Computed properties of KAgSi2 (P4/mmm)

KAgSi2 was modelled from RbAgC2 (P4/mmm) by replacing C by Si, then replacing Rb by K.

How was it computed?
r2SCAN: meta-GGA DFT (our DFT code), gave the structure
HSE06: hybrid DFT (our DFT code), relaxed for itself
PBEsol: plane-wave DFT (our DFT code), relaxed for itself

Computing times, on virtual CPUs of a shared AMD EPYC server
Method | k-points | One run
r2SCAN (our DFT code) | 5×5×4 | 22 s on 1 CPU
PBEsol (our DFT code) | 5×5×4 | 18 s on 1 CPU
MS-B86bl (VASP) | 5×5×4 | not given
r2SCAN+SOC (VASP) | 5×5×4 | not given
HSE06 (our DFT code) | 4×4×3 | 36 s on 1 CPU
HISS+SOC (our DFT code) | 4×4×3 | 1.7 min on 2 CPUs
One run is the wall time to compute the 4-atom cell from scratch, at fixed geometry with those k-points, plus any analysis of its bands, orbitals and charges, which differs between methods. Semilocal runs correct the energies, forces and stresses of HSE06 (our DFT code) and HISS+SOC (our DFT code) for a coarse k-mesh, and a single run's time leaves them out.

A machine-learned potential finds that this structure, once disturbed, distorts and gains at least 305 meV per atom. The HSE06 k-mesh is coarse, which can put its gap about 0.1 eV off.

What does the calculation predict?
Property | Method and value
Band gap (eV) | r2SCAN gives 0.50, HSE06 gives 0.98, PBEsol gives 0.29
Formation energy (eV/atom) | r2SCAN gives 0.525, HSE06 gives 0.518, PBEsol gives 0.593
Volume per atom (Å³) | r2SCAN gives 42.51, HSE06 gives 43.62, PBEsol gives 41.37
Harmonic-mean electron mass (m_e) | r2SCAN gives 0.476, HSE06 gives 0.494
Harmonic-mean hole mass (m_e) | r2SCAN gives 0.63, HSE06 gives 0.63
Highest TO phonon at Γ (cm⁻¹) | r2SCAN gives 701, PBEsol gives 687

In r2SCAN the gap is indirect; the valence edge is mainly Si p. LDA in the program VASP disagrees on the band gap, giving 0.04 eV.

What is known of its stability?
At 0 K, r2SCAN finds no imaginary vibration at the zone centre, though PBEsol finds almost no stiffness against one strain. In r2SCAN it is unstable against its elements.

Where are the atoms?
The crystal is tetragonal (P4/mmm). Its primitive cell in extended XYZ format, in Å:
4
Lattice="4.9878 0 0 0 4.9878 0 0 0 6.8357" pbc="T T T"
Si 2.494 2.494 1.035
Si 2.494 2.494 5.8
K 0 0 0
Ag 2.494 2.494 3.418

K has 8 Si at 3.68 Å.